Relaxed structures: SrBiVO5

In SrBiVO5, one O atom in 20 (site 3 of 5) was replaced by F or Cl. All runs used one cell of 32 atoms, in which the atoms and the lattice relaxed.

F substituting for O (site 3 of 5) in SrBiVO5 (P-1), 1 in 20, spin-polarized, relaxed in HSE06:
32
Lattice="-3.1254 2.5076 -6.2048 4.864 6.9026 0.0917 3.6983 -4.783 -6.2853" pbc="T T T"
Sr 5.488 4.632 -10.336
O 2.869 -0.984 -10.178
O 4.351 2.271 -10.172
V 3.334 -1.46 -8.599
O 0.323 1.06 -8.506
V 2.394 5.646 -8.451
O 3.824 4.806 -8.448
Sr 2.631 2.292 -8.289
O 2.104 -2.559 -8.126
O 1.194 4.498 -7.993
O 3.465 -0.081 -7.61
O 2.497 6.998 -7.408
Bi 5.493 0.561 -6.491
O 4.335 2.309 -6.413
F -1.661 2.409 -6.401
Bi -0.39 0.576 -6.295
O 6.976 2.153 -6.031
Bi 5.855 3.894 -5.972
O 0.952 2.258 -5.941
Bi 0.18 4.19 -5.892
O 2.966 -2.392 -4.907
O 1.993 4.633 -4.901
O 4.28 0.099 -4.318
O 3.367 7.331 -4.291
Sr 2.829 2.276 -4.181
O 1.616 -0.145 -3.965
V 3.054 -1.012 -3.897
O 5.067 3.589 -3.83
V 2.064 6.116 -3.843
O 1.05 2.443 -2.342
O 2.614 5.618 -2.229
Sr -0.122 0.009 -2.12

F substituting for O (site 3 of 5) in SrBiVO5 (P-1), 1 in 20, spin-polarized, relaxed in PBEsol:
32
Lattice="-2.9987 2.4205 -6.0943 4.872 6.8839 0.0767 3.6278 -4.7033 -6.2476" pbc="T T T"
Sr 5.553 4.634 -10.224
O 2.919 -0.919 -10.064
O 4.359 2.221 -10.085
V 3.34 -1.436 -8.474
O 0.402 0.955 -8.402
O 3.926 4.705 -8.312
V 2.494 5.609 -8.319
Sr 2.667 2.276 -8.165
O 2.09 -2.582 -8.094
O 1.243 4.45 -7.93
O 3.412 -0.079 -7.422
O 2.604 6.95 -7.238
Bi 5.447 0.539 -6.327
O 4.279 2.302 -6.291
Bi -0.173 0.497 -6.246
F -1.571 2.475 -6.238
O 6.944 2.152 -6.011
Bi 5.791 3.925 -5.995
O 1.079 2.256 -5.927
Bi 0.154 4.151 -5.903
O 2.938 -2.343 -4.965
O 2.069 4.653 -4.914
O 4.289 0.159 -4.287
O 3.432 7.209 -4.226
Sr 2.848 2.314 -4.105
O 1.578 -0.089 -3.987
V 3.023 -0.981 -3.922
O 5.065 3.708 -3.807
V 2.174 6.044 -3.838
O 2.592 5.518 -2.253
O 1.15 2.385 -2.217
Sr -0.097 -0.041 -2.058

F substituting for O (site 3 of 5) in SrBiVO5 (P-1), 1 in 20, spin-polarized, relaxed in r2SCAN:
32
Lattice="-3.0508 2.4811 -6.1518 4.871 6.9263 0.0679 3.6203 -4.7197 -6.2316" pbc="T T T"
Sr 5.492 4.704 -10.26
O 2.868 -0.898 -10.064
O 4.306 2.338 -10.148
V 3.298 -1.419 -8.479
O 0.249 1.084 -8.473
O 3.887 4.82 -8.304
V 2.445 5.677 -8.342
Sr 2.614 2.304 -8.224
O 2.049 -2.549 -8.076
O 1.206 4.514 -7.965
O 3.381 -0.055 -7.449
O 2.515 7.013 -7.267
Bi 5.486 0.587 -6.409
O 4.301 2.345 -6.355
F -1.6 2.426 -6.307
Bi -0.284 0.558 -6.2
O 6.943 2.212 -6.024
Bi 5.79 3.957 -5.991
O 1.01 2.286 -5.93
Bi 0.17 4.209 -5.89
O 2.972 -2.343 -4.962
O 2.04 4.661 -4.948
O 4.254 0.161 -4.296
O 3.428 7.352 -4.251
O 1.535 -0.097 -4.09
Sr 2.842 2.35 -4.136
V 2.993 -0.961 -3.945
V 2.116 6.122 -3.868
O 5.098 3.691 -3.784
O 1.111 2.418 -2.256
O 2.625 5.569 -2.26
Sr -0.092 -0.032 -2.099

Cl substituting for O (site 3 of 5) in SrBiVO5 (P-1), 1 in 20, spin-polarized, relaxed in HSE06:
32
Lattice="-3.592 2.576 -6.646 4.9707 6.6169 0.2314 3.7161 -4.6692 -6.37" pbc="T T T"
Sr 5.186 4.5 -10.569
O 2.518 -0.798 -10.479
O 4.336 2.026 -10.296
V 3.046 -1.383 -8.955
O 0.236 1.06 -8.878
O 3.356 4.636 -8.948
V 1.904 5.489 -8.921
Sr 2.505 2.251 -8.465
O 1.877 -2.514 -8.409
O 0.786 4.359 -8.262
O 2.01 6.856 -7.969
O 3.305 -0.081 -7.855
Cl -2.301 3.495 -6.903
Bi -0.57 0.713 -6.837
Bi 5.28 0.399 -6.598
O 4.253 2.221 -6.547
O 0.779 2.286 -6.181
O 6.893 1.824 -5.969
Bi 0.1 4.275 -6.034
Bi 5.894 3.637 -5.897
O 2.061 4.545 -4.98
O 2.846 -2.422 -4.728
O 4.316 0.016 -4.474
Sr 2.706 2.14 -4.332
O 3.273 7.026 -4.343
O 4.93 3.306 -3.868
V 2.087 5.902 -3.901
V 3.18 -1.062 -3.782
O 1.792 -0.159 -3.666
O 0.727 2.443 -2.84
Sr -0.292 -0.01 -2.339
O 2.498 5.402 -2.33

Cl substituting for O (site 3 of 5) in SrBiVO5 (P-1), 1 in 20, spin-polarized, relaxed in PBEsol:
32
Lattice="-3.5087 2.478 -6.5186 4.9423 6.5348 0.2456 3.6961 -4.6271 -6.3366" pbc="T T T"
O 2.516 -0.766 -10.374
Sr 5.19 4.371 -10.41
O 4.297 1.921 -10.188
V 3.041 -1.397 -8.858
O 3.383 4.516 -8.792
V 1.935 5.398 -8.751
O 0.286 0.851 -8.742
O 1.843 -2.557 -8.359
Sr 2.486 2.162 -8.36
O 0.758 4.239 -8.209
O 3.286 -0.134 -7.707
O 2.046 6.709 -7.684
Cl -2.198 3.26 -6.787
Bi -0.554 0.593 -6.679
Bi 5.298 0.355 -6.48
O 4.235 2.183 -6.462
O 0.836 2.181 -6.08
Bi 0.127 4.193 -5.967
O 6.915 1.776 -5.913
Bi 5.896 3.633 -5.895
O 2.126 4.451 -4.965
O 2.898 -2.392 -4.814
O 4.389 0.044 -4.34
O 3.273 6.96 -4.258
Sr 2.755 2.108 -4.231
V 3.204 -1.081 -3.765
O 4.918 3.433 -3.8
V 2.095 5.778 -3.842
O 1.799 -0.18 -3.641
O 0.753 2.379 -2.783
Sr -0.281 -0.054 -2.337
O 2.519 5.238 -2.278

Cl substituting for O (site 3 of 5) in SrBiVO5 (P-1), 1 in 20, spin-polarized, relaxed in r2SCAN:
32
Lattice="-3.5513 2.5118 -6.5515 4.9748 6.5673 0.2401 3.7217 -4.6456 -6.3412" pbc="T T T"
O 2.533 -0.741 -10.388
Sr 5.22 4.427 -10.441
O 4.342 1.954 -10.227
V 3.054 -1.391 -8.88
O 0.276 0.881 -8.781
O 3.386 4.565 -8.813
V 1.927 5.43 -8.788
O 1.857 -2.55 -8.381
Sr 2.506 2.174 -8.41
O 0.756 4.265 -8.244
O 3.306 -0.133 -7.72
O 2.004 6.742 -7.73
Cl -2.252 3.398 -6.819
Bi -0.545 0.626 -6.709
Bi 5.324 0.357 -6.503
O 4.274 2.182 -6.485
O 0.817 2.224 -6.106
Bi 0.13 4.229 -5.996
O 6.933 1.8 -5.926
Bi 5.918 3.639 -5.907
O 2.133 4.494 -4.99
O 2.889 -2.397 -4.796
O 4.401 0.032 -4.363
O 3.296 6.993 -4.272
Sr 2.765 2.13 -4.241
V 2.111 5.822 -3.867
V 3.217 -1.083 -3.766
O 4.957 3.419 -3.813
O 1.817 -0.177 -3.63
O 0.738 2.409 -2.821
Sr -0.284 -0.057 -2.326
O 2.518 5.274 -2.303
